Relaxed structures: NiPtAg2Cu4

Biaxial strain was applied to NiPtAg2Cu4 in the (001) plane. Positive strain is tensile. The atoms and the rest of the lattice relaxed, so that the only stress is the imposed one.

NiPtAg2Cu4 (P4/mmm), unstable to distortion according to a learned potential, relaxed in PBEsol:
{"group": "P4/mmm", "cell": {"a": 4.264, "c": 11.419}, "sites": [["Ag", "2h", 0.5, 0.5, 0.1216], ["Ag", "2h", 0.5, 0.5, 0.3716], ["Cu", "2e", 0, 0.5, 0.5], ["Cu", "2f", 0, 0.5, 0], ["Cu", "4i", 0, 0.5, 0.2403], ["Ni", "2g", 0, 0, 0.1201], ["Pt", "2g", 0, 0, 0.3688]]}

NiPtAg2Cu4 (P4/mmm), -2.4% biaxial strain in the (001) plane, relaxed in PBEsol:
{"group": "P4/mmm", "cell": {"a": 4.162, "c": 11.898}, "sites": [["Ag", "2h", 0.5, 0.5, 0.1208], ["Ag", "2h", 0.5, 0.5, 0.3707], ["Cu", "2e", 0, 0.5, 0.5], ["Cu", "2f", 0, 0.5, 0], ["Cu", "4i", 0, 0.5, 0.2399], ["Ni", "2g", 0, 0, 0.1199], ["Pt", "2g", 0, 0, 0.3688]]}

NiPtAg2Cu4 (P4/mmm), -1.2% biaxial strain in the (001) plane, relaxed in PBEsol:
{"group": "P4/mmm", "cell": {"a": 4.213, "c": 11.638}, "sites": [["Ag", "2h", 0.5, 0.5, 0.1212], ["Ag", "2h", 0.5, 0.5, 0.3711], ["Cu", "2e", 0, 0.5, 0.5], ["Cu", "2f", 0, 0.5, 0], ["Cu", "4i", 0, 0.5, 0.2401], ["Ni", "2g", 0, 0, 0.1201], ["Pt", "2g", 0, 0, 0.3688]]}

NiPtAg2Cu4 (P4/mmm), +1.2% biaxial strain in the (001) plane, relaxed in PBEsol:
{"group": "P4/mmm", "cell": {"a": 4.316, "c": 11.221}, "sites": [["Ag", "2h", 0.5, 0.5, 0.122], ["Ag", "2h", 0.5, 0.5, 0.372], ["Cu", "2e", 0, 0.5, 0.5], ["Cu", "2f", 0, 0.5, 0], ["Cu", "4i", 0, 0.5, 0.2407], ["Ni", "2g", 0, 0, 0.12], ["Pt", "2g", 0, 0, 0.3688]]}

NiPtAg2Cu4 (P4/mmm), +2.4% biaxial strain in the (001) plane, relaxed in PBEsol:
{"group": "P4/mmm", "cell": {"a": 4.367, "c": 11.042}, "sites": [["Ag", "2h", 0.5, 0.5, 0.1225], ["Ag", "2h", 0.5, 0.5, 0.3725], ["Cu", "2e", 0, 0.5, 0.5], ["Cu", "2f", 0, 0.5, 0], ["Cu", "4i", 0, 0.5, 0.2412], ["Ni", "2g", 0, 0, 0.1197], ["Pt", "2g", 0, 0, 0.3686]]}

NiPtAg2Cu4 (P4/mmm), +2.4% biaxial strain in the (001) plane, other dimensions held, relaxed in PBEsol:
{"group": "P4/mmm", "cell": {"a": 4.367, "c": 11.42}, "sites": [["Ag", "2h", 0.5, 0.5, 0.1221], ["Ag", "2h", 0.5, 0.5, 0.3721], ["Cu", "2e", 0, 0.5, 0.5], ["Cu", "2f", 0, 0.5, 0], ["Cu", "4i", 0, 0.5, 0.2413], ["Ni", "2g", 0, 0, 0.1207], ["Pt", "2g", 0, 0, 0.369]]}
